Relaxed structures: Ir2ZnAl

One point defect at a time was put into Ir2ZnAl: Al-on-Zn antisite; Ir vacancy. The perfect cell has 32 atoms. Its lattice was held, and the atoms relaxed.

A neutral Al-on-Zn antisite in Ir2ZnAl (P4/mmm), 32-atom cell, relaxed in r2SCAN:
{"group": "I4/mmm", "cell": {"a": 8.459, "c": 12.021}, "sites": [["Al", "2a", 0, 0, 0], ["Al", "4d", 0, 0.5, 0.25], ["Al", "4e", 0, 0, 0.2507], ["Al", "8f", 0.25, 0.25, 0.25], ["Ir", "16n", 0, 0.248, 0.1263], ["Ir", "16n", 0, 0.2508, 0.3718], ["Zn", "2b", 0, 0, 0.5], ["Zn", "4c", 0, 0.5, 0], ["Zn", "8h", 0.2485, 0.2485, 0.5]]}

A neutral Al-on-Zn antisite in Ir2ZnAl (P4/mmm), 32-atom cell, relaxed in PBEsol:
{"group": "I4/mmm", "cell": {"a": 8.444, "c": 11.977}, "sites": [["Al", "2a", 0, 0, 0], ["Al", "4d", 0, 0.5, 0.25], ["Al", "4e", 0, 0, 0.2509], ["Al", "8f", 0.25, 0.25, 0.25], ["Ir", "16n", 0, 0.2482, 0.126], ["Ir", "16n", 0, 0.2508, 0.3723], ["Zn", "2b", 0, 0, 0.5], ["Zn", "4c", 0, 0.5, 0], ["Zn", "8h", 0.2486, 0.2486, 0.5]]}

A neutral Ir vacancy in Ir2ZnAl (P4/mmm), 32-atom cell, relaxed in r2SCAN:
{"group": "I4mm", "cell": {"a": 8.459, "c": 12.021}, "sites": [["Al", "8d", 0, 0.2476, 0.2476], ["Al", "8d", 0, 0.2532, 0.7508], ["Ir", "2a", 0, 0, 0.3697], ["Ir", "2a", 0, 0, 0.6284], ["Ir", "2a", 0, 0, 0.8685], ["Ir", "4b", 0, 0.5, 0.1254], ["Ir", "4b", 0, 0.5, 0.3733], ["Ir", "8c", 0.2488, 0.2488, 0.6273], ["Ir", "8c", 0.2499, 0.2499, 0.8729], ["Zn", "8d", 0, 0.2388, 0.0046], ["Zn", "8d", 0, 0.2498, 0.4989]]}

A neutral Ir vacancy in Ir2ZnAl (P4/mmm), 32-atom cell, relaxed in PBEsol:
{"group": "I4mm", "cell": {"a": 8.444, "c": 11.977}, "sites": [["Al", "8d", 0, 0.2471, 0.2472], ["Al", "8d", 0, 0.2535, 0.7509], ["Ir", "2a", 0, 0, 0.3705], ["Ir", "2a", 0, 0, 0.628], ["Ir", "2a", 0, 0, 0.8684], ["Ir", "4b", 0, 0.5, 0.1247], ["Ir", "4b", 0, 0.5, 0.3739], ["Ir", "8c", 0.2483, 0.2483, 0.6269], ["Ir", "8c", 0.2499, 0.2499, 0.8734], ["Zn", "8d", 0, 0.238, 0.0049], ["Zn", "8d", 0, 0.2497, 0.4989]]}
